Relaxed structures: MnRuBr6

In MnRuBr6, every Br atom was replaced by Cl or I. Each began in the structure of MnRuBr6, and the atoms and the lattice relaxed within its symmetry.

MnRuCl6 (C2/m), spin-polarized, unstable to distortion according to a learned potential, relaxed in rev-vdW-DF2 (VASP):
{"group": "C2/m", "cell": {"a": 5.969, "b": 10.496, "c": 5.969, "beta": 110.46}, "sites": [["Cl", "4i", 0.2348, 0.5, 0.2625], ["Cl", "8j", 0.2453, 0.1549, 0.2475], ["Mn", "2a", 0, 0, 0], ["Ru", "2d", 0, 0.5, 0.5]]}

MnRuI6 (C2/m), spin-polarized, unstable to distortion according to a learned potential, relaxed in rev-vdW-DF2 (VASP) (doubtful):
{"group": "C2/m", "cell": {"a": 6.887, "b": 11.777, "c": 6.877, "beta": 112.53}, "sites": [["I", "4i", 0.2318, 0.5, 0.2626], ["I", "8j", 0.2473, 0.1603, 0.2497], ["Mn", "2a", 0, 0, 0], ["Ru", "2d", 0, 0.5, 0.5]]}

MnRuCl6 (C2/m), held on the lattice of MnRuBr6, spin-polarized, relaxed in r2SCAN+rVV10 (VASP):
{"group": "C2/m", "cell": {"a": 6.433, "b": 11.222, "c": 6.408, "beta": 110.0}, "sites": [["Cl", "4i", 0.2183, 0.5, 0.2828], ["Cl", "8j", 0.2402, 0.3576, 0.742], ["Mn", "2a", 0, 0, 0], ["Ru", "2d", 0, 0.5, 0.5]]}

MnRuCl6 (C2/m), held on the lattice of MnRuBr6, spin-polarized, relaxed in rev-vdW-DF2 (VASP):
{"group": "C2/m", "cell": {"a": 6.37, "b": 11.079, "c": 6.367, "beta": 111.34}, "sites": [["Cl", "4i", 0.2187, 0.5, 0.2804], ["Cl", "8j", 0.2489, 0.1433, 0.2494], ["Mn", "2a", 0, 0, 0], ["Ru", "2d", 0, 0.5, 0.5]]}
